Orthorhombic Ta4TiTl3 from first principles

Ta4TiTl3 was built from Ti5In3 (Cmmm) by replacing In by Tl, then replacing 80% of the Ti by Ta in an ordered pattern.

Structure relaxed by PBEsol in the program Quantum ESPRESSO. Also run on that structure: r2SCAN (VASP). Relaxed separately: the machine-learned potential PET-OMat-S.

Computing times, on virtual CPUs of a shared AMD EPYC server
Method | k-points | One run
PBEsol (Quantum ESPRESSO) | 7×7×9 | 4.9 min on 8 CPUs
r2SCAN (VASP) | 7×7×9 | not given
mTASK (VASP) | 7×7×9 | not given
PET-OMat-S | n/a | under 1 s on 1 CPU
One run is the wall time to compute the 8-atom cell from scratch, at fixed geometry with those k-points, plus any analysis of its bands, orbitals and charges, which differs between methods.

The cell's proportions changed by 37% as it relaxed. The density of states is a broadened average over interpolated bands, and can be 20% or more from the value at the Fermi level itself.

data_Ta4TiTl3
_symmetry_space_group_name_H-M 'Cmmm'
_symmetry_Int_Tables_number 65
_cell_length_a 8.989
_cell_length_b 9.122
_cell_length_c 3.684
_cell_angle_alpha 90
_cell_angle_beta 90
_cell_angle_gamma 90
loop_
_atom_site_label
_atom_site_fract_x
_atom_site_fract_y
_atom_site_fract_z
Ti1 0 0 0
Ta1 0.25 0.25 0
Ta2 0 0.2471 0.5
Tl1 0 0.5 0
Tl2 0.2332 0 0.5

Formation energy (eV/atom): PBEsol gives 0.336, PET-OMat-S gives 0.400
Volume per atom (Å³): PBEsol gives 18.88, PET-OMat-S gives 19.62
Bulk modulus (GPa): PET-OMat-S gives 136
Density of states within 0.4 eV of E_F (states/eV per atom): PBEsol gives 0.73, r2SCAN gives 0.64

It has no band gap in PBEsol, and the states at the Fermi level are mainly Ta d and Ti d.

At 0 K, PET-OMat-S finds no imaginary vibration in a supercell of 64 atoms. In PBEsol it is unstable against its elements.